Crystal record: Sr3TaVO8 (R3m)

Sr3TaVO8 was derived from Sr3V2O8 (R-3m) by replacing 50% of the V by As in an ordered pattern, then replacing As by Ta.

How was it computed?
r2SCAN: meta-GGA DFT (our DFT code), gave the structure
HSE06: hybrid DFT (our DFT code), relaxed for itself
PBEsol: plane-wave DFT (our DFT code), relaxed for itself

Computing times, on virtual CPUs of a shared AMD EPYC server
Method | k-points | One run
r2SCAN (our DFT code) | 5×5×5 | 53 s on 1 CPU
PBEsol (our DFT code) | 5×5×5 | 36 s on 1 CPU
TM (VASP) | 5×5×5 | not given
r2SCAN+D3(BJ)-ATM (our DFT code) | 5×5×5 | 43 s on 1 CPU
HISS (our DFT code) | 3×3×3 | 78 s on 1 CPU
HSE06 (our DFT code) | 3×3×3 | 79 s on 1 CPU
One run is the wall time to compute the 13-atom cell from scratch, at fixed geometry with those k-points, plus any analysis of its bands, orbitals and charges, which differs between methods. Semilocal runs correct the energies, forces and stresses of HISS (our DFT code) and HSE06 (our DFT code) for a coarse k-mesh, and a single run's time leaves them out.

A machine-learned potential finds that this structure, once disturbed, distorts and gains at least 11 meV per atom. The HSE06 k-mesh is coarse, which can put its gap about 0.05 eV off.

Where are the atoms?
The crystal is trigonal (R3m). Its primitive cell in POSCAR format:
Sr3TaVO8
1.0
2.8929 5.0106 0
-2.8929 5.0106 0
0 -3.3404 6.6936
O Ta V Sr
8 1 1 3
Direct
0.3148 0.3148 0.9445
0.68 0.68 0.0401
0.728 0.2428 0.6988
0.2613 0.7834 0.3059
0.728 0.728 0.6988
0.2613 0.2613 0.3059
0.2428 0.728 0.6988
0.7834 0.2613 0.3059
0.4055 0.4055 0.2164
0.5952 0.5952 0.7856
0.9992 0.9992 0.9976
0.1982 0.1982 0.5947
0.8023 0.8023 0.4069

What is known of its stability?
At 0 K, r2SCAN finds it unstable, with imaginary vibration at the zone centre (down to 133i cm⁻¹).

What does the calculation predict?
Property | Method and value
Band gap (eV) | r2SCAN gives 4.21, HSE06 gives 5.53, PBEsol gives 3.79
Formation energy (eV/atom) | r2SCAN gives −3.158, HSE06 gives −2.981, PBEsol gives −2.955
Volume per atom (Å³) | r2SCAN gives 14.93, HSE06 gives 15.04, PBEsol gives 14.68
Long-wavelength refractive index | r2SCAN gives 1.86, PBEsol gives 1.94

In r2SCAN the gap is nearly direct; the valence edge is mainly O p; the conduction edge is mainly V d.